Relaxed structures: NbB2

In NbB2, every Nb atom was replaced by Mo, Hf or Ta. Each began in the structure of NbB2, and the atoms and the lattice relaxed within its symmetry.

HfB2 (P6/mmm), held on the lattice of NbB2, relaxed in PBEsol (VASP):
{"group": "P6/mmm", "cell": {"a": 3.097, "c": 3.285}, "sites": [["B", "2d", "1/3", "2/3", 0.5], ["Hf", "1a", 0, 0, 0]]}
